Relaxed structures: CdHgTe2

Films of CdHgTe2 with (11-20) faces were cut to different thicknesses. Each has the bulk's composition, and bare surfaces. The in-plane lattice was held at the bulk's, and all atoms relaxed.

CdHgTe2 (P3m1), relaxed in AM05 (SIESTA):
{"group": "P3m1", "cell": {"a": 4.63, "c": 7.559}, "sites": [["Cd", "1a", 0, 0, 0.5], ["Hg", "1c", "2/3", "1/3", 0.0011], ["Te", "1a", 0, 0, 0.1242], ["Te", "1c", "2/3", "1/3", 0.6246]]}

The (11-20) surface of CdHgTe2 (P3m1), 4.6 Å film, relaxed in AM05 (SIESTA):
8
Lattice="7.5603 0 0 0 8.0193 0 0 0 15.2981" pbc="T T F"
Te 2.698 1.292 6.238
Te 6.483 6.72 6.22
Hg 0.127 0.994 7.293
Cd 3.923 7.033 7.285
Cd 3.923 3.023 8.014
Hg 0.127 5.003 8.005
Te 6.483 2.71 9.078
Te 2.698 5.302 9.06

The (11-20) surface of CdHgTe2 (P3m1), 6.9 Å film, relaxed in AM05 (SIESTA):
12
Lattice="7.5603 0 0 0 8.0193 0 0 0 17.5961" pbc="T T F"
Te 2.802 1.512 6.311
Te 6.569 6.5 6.285
Hg 0.202 0.869 7.024
Cd 3.966 7.126 7.02
Cd 3.625 2.561 8.798
Te 6.513 2.679 8.798
Te 2.703 5.343 8.798
Hg 7.331 5.519 8.798
Hg 0.202 0.869 10.572
Cd 3.966 7.126 10.576
Te 2.802 1.512 11.285
Te 6.569 6.5 11.311

The (11-20) surface of CdHgTe2 (P3m1), 9.2 Å film, relaxed in AM05 (SIESTA):
16
Lattice="7.5603 0 0 0 8.0193 0 0 0 19.8942" pbc="T T F"
Te 6.573 6.568 6.231
Te 2.818 1.453 6.267
Hg 0.244 0.87 7.109
Cd 4.015 7.136 7.142
Hg 7.417 5.422 8.631
Cd 3.675 2.619 8.663
Te 6.542 2.678 8.854
Te 2.738 5.332 8.862
Te 2.738 1.322 11.032
Te 6.542 6.688 11.041
Cd 3.675 6.629 11.231
Hg 7.417 1.412 11.263
Cd 4.015 3.126 12.752
Hg 0.244 4.879 12.785
Te 2.818 5.463 13.628
Te 6.573 2.558 13.663
